Crystal record: Na3CrO8 (I-42m)

This crystal was built from K3CrO8 (I-42m) by replacing K by Na.

We optimised the atoms and lattice with plane-wave PBEsol in VASP, keeping the symmetry. We then ran the hybrid HSE06 (Quantum ESPRESSO) on the result. For comparison we relaxed it with the machine-learned potential SevenNet-0+D3(BJ).

Computing times, on virtual CPUs of a shared AMD EPYC server
Method | k-points | One run
PBEsol (VASP) | 6×6×6 | not given
r2SCAN (VASP) | 6×6×6 | not given
HSE06 (Quantum ESPRESSO) | 3×3×3 | 19 min on 16 CPUs
RS-DDH (VASP) | 3×3×3 | not given
SevenNet-0+D3(BJ) | n/a | under 1 s on 1 CPU
PBEsol+DMFT (w2dynamics) | 8×8×8 | not given
One run is the wall time to compute the 12-atom cell from scratch, at fixed geometry with those k-points, plus any analysis of its bands, orbitals and charges, which differs between methods. One run of RS-DDH (VASP) leaves out the run for its permittivity. DMFT's k-points and times are for primitive cells, which can have fewer atoms, and one run covers its bands and all the iterations of its loop.

A machine-learned potential finds that this structure, once disturbed, distorts and gains at least 8 meV per atom. The HSE06 k-mesh misses a band edge, which was reached by a step of 0.11 eV along the PBEsol bands. Bulk Na3CrO8 was computed with parallel spins. At its relaxed geometry under PBEsol, one antiparallel start ends within 15 meV per magnetic atom, so the true order is left open.

The crystal is tetragonal (I-42m). Its primitive cell in extended XYZ format, in Å:
12
Lattice="-3.0335 3.0335 3.7277 3.0335 -3.0335 3.7277 3.0335 3.0335 -3.7277" pbc="T T T"
O 0.901 0.901 2.352
O 0.901 -0.901 5.104
O 2.133 2.133 -1.376
O -0.901 0.901 5.104
O 1.362 1.362 3.639
O 1.362 -1.362 3.817
O 1.672 1.672 -0.089
O -1.362 1.362 3.817
Na 0 0 0
Na 0 3.033 1.864
Na 3.033 0 1.864
Cr 0 0 3.728

Method | Band gap (eV) | Formation energy (eV/atom) | Spin moment per atom (μB) | Volume per atom (Å³)
PBEsol | 1.31 | −1.172 | 0.08 | 11.43
HSE06 | 3.74 | n/a | 0.08 | n/a
SevenNet-0+D3(BJ) | n/a | n/a | n/a | 11.61

In PBEsol the valence edge is mainly O p and Cr d; the conduction edge is mainly Cr d. The hybrid RS-DDH in the program VASP disagrees on the band gap, giving 5.11 eV. Dynamical mean-field theory (PBEsol+DMFT in w2dynamics; U = 5.7 eV and J = 0.7 eV on Cr d; a static U of 8 eV on O p) describes the paramagnet at 600 K. Such results depend on U and J, and a gap is typically 0.6 eV off. The paramagnet is an insulator, whose states are 79% Cr d just below the gap and 89% just above. It has a gap of about 1.8 eV and unscreened d moments of up to 1.1 μB.

At 0 K, SevenNet-0+D3(BJ) finds it unstable, with imaginary vibration at the zone centre (down to 64i cm⁻¹).